Ge2SbSe2I3 (Cmcm)

This crystal was built from Ge2SbS2I3 (Cmcm; itself made from Sn2SbS2I3 by substitution) by replacing S by Se.

Quantum ESPRESSO relaxed the cell in rev-vdW-DF2, with GBRV 1.5 ultrasoft PBE pseudopotentials, cutoffs of 40 Ry for the orbitals and 320 Ry for the density, and Gaussian smearing of 0.1 eV. That geometry also served for the hybrid HSE06@PBE (GPAW) and r2SCAN+rVV10 (VASP).

Computing times, on virtual CPUs of a shared server
Method | k-points | One run
rev-vdW-DF2 (Quantum ESPRESSO) | 8×8×2 | 4.7 min on 16 CPUs
r2SCAN+rVV10 (VASP) | 8×8×2 | not given
HSE06@PBE (GPAW) | 4×4×1 | not given
One run is the wall time to compute the 16-atom cell from scratch, at fixed geometry with those k-points, plus any analysis of its bands, orbitals and charges, which differs between methods.

A machine-learned potential finds that this structure, once disturbed, distorts and gains at least 28 meV per atom. Spin-orbit coupling is left out of the properties listed below, though the crystal holds I. The formation energy's elemental references include the I2 molecule.

Property | Method and value
Band gap (eV) | rev-vdW-DF2 gives 0.53, HSE06@PBE gives 1.04, r2SCAN+rVV10 gives 0.73
Formation energy (eV/atom) | rev-vdW-DF2 gives −0.384
Volume per atom (Å³) | rev-vdW-DF2 gives 29.84
Harmonic-mean electron mass (m_e) | r2SCAN+rVV10 gives 0.302

In rev-vdW-DF2 the gap is indirect.

The crystal is orthorhombic (Cmcm). Its primitive cell in POSCAR format:
Ge2SbSe2I3
1.0
2.102 -6.8317 0
2.102 6.8317 0
0 0 16.6261
Se Ge Sb I
4 4 2 6
Direct
0.2827 0.7173 0.0817
0.2827 0.7173 0.4183
0.7173 0.2827 0.5817
0.7173 0.2827 0.9183
0.8675 0.1325 0.4919
0.1325 0.8675 0.9919
0.1325 0.8675 0.5081
0.8675 0.1325 0.0081
0.7987 0.2013 0.75
0.2013 0.7987 0.25
0.567 0.433 0.1351
0.433 0.567 0.6351
0.8592 0.1408 0.25
0.433 0.567 0.8649
0.567 0.433 0.3649
0.1408 0.8592 0.75